Mg3GdNi8 (R3m)

The starting structure is Materials Project mp-1224816.

VASP relaxed the atoms and the lattice in PBE+U, with PBE PAW potentials (Mg, Ni_pv, Gd), a 520 eV cutoff, Gaussian smearing of 0.1 eV, U = 6 eV on Gd f and 6×6×6 k-points along the computed cell's own vectors. The spins are collinear and spin–orbit coupling is left out, so no moment has an orbital part. An atom's moment is the part within a sphere round it, so the atoms' moments needn't add up to the cell's. In a test, a search of spin orders like the one below ended with antiparallel spins for three in four known antiferromagnets, and with parallel ones for seven in eight ferromagnets.

Computing times, on virtual CPUs of a shared Intel Xeon server
Method | k-points | Work | Runs | Total CPU time
PBE+U (VASP) | 6×6×6 | 1 cell of 12 atoms, relaxed | 5 | 42 h
A total includes any relaxation, mostly from another method's geometry, and further runs for band edges, spin states, other properties or references, whose cells and meshes can differ.

The PBE+U formation energy is against the pure elements, each relaxed by the same method, and has no fitted corrections. In a test on known compounds, such values lay typically 0.05 eV per atom from measured enthalpies, and over 0.18 in one case of ten. It doesn't show whether the crystal is stable against other compounds.

The crystal is trigonal (R3m). Its 12-atom cell in extended XYZ format, in Å:
12
Lattice="2.4422 4.23 0 -2.4422 4.23 0 0 -2.82 8.0104" pbc="T T T"
Mg 0 2.82 3.964
Mg 0 0 3.105
Mg 0 2.82 6.845
Ni 0 4.227 1.56
Ni 0 -1.396 5.474
Ni 1.218 2.117 1.56
Ni -1.209 0.698 5.474
Ni 0 5.64 3.516
Ni 0 0 7.503
Ni -1.218 2.117 1.56
Ni 1.209 0.698 5.474
Gd 0 0 0.025

Spin moments in μB, in the same order of atoms:
PBE+U: 0.00 0.00 0.00 −0.13 −0.15 −0.13 −0.15 −0.12 −0.12 −0.13 −0.15 6.92

Net spin moment of the 12-atom cell: PBE+U gives 6.25 μB
Formation energy: PBE+U gives −0.276 eV/atom
Volume: PBE+U gives 13.79 Å³ per atom

In PBE+U the state given has antiparallel spins that don't cancel, and no gap or one of under 0.1 eV. Its spins started with sizes of 1.5 μB on Ni and 7 μB on Gd. The crystal was first relaxed from a start with the spin of Gd opposed to those of the 3d metals, and two other patterns of signs were then tried at that geometry. The first state is the one given. The nearest other had antiparallel spins that cancel, and lay 5 meV per atom of Gd above it. So small a difference leaves the true order open. The relaxation kept the symmetry of the atoms and their starting spins. Any distortions of under 0.02 Å were then averaged out.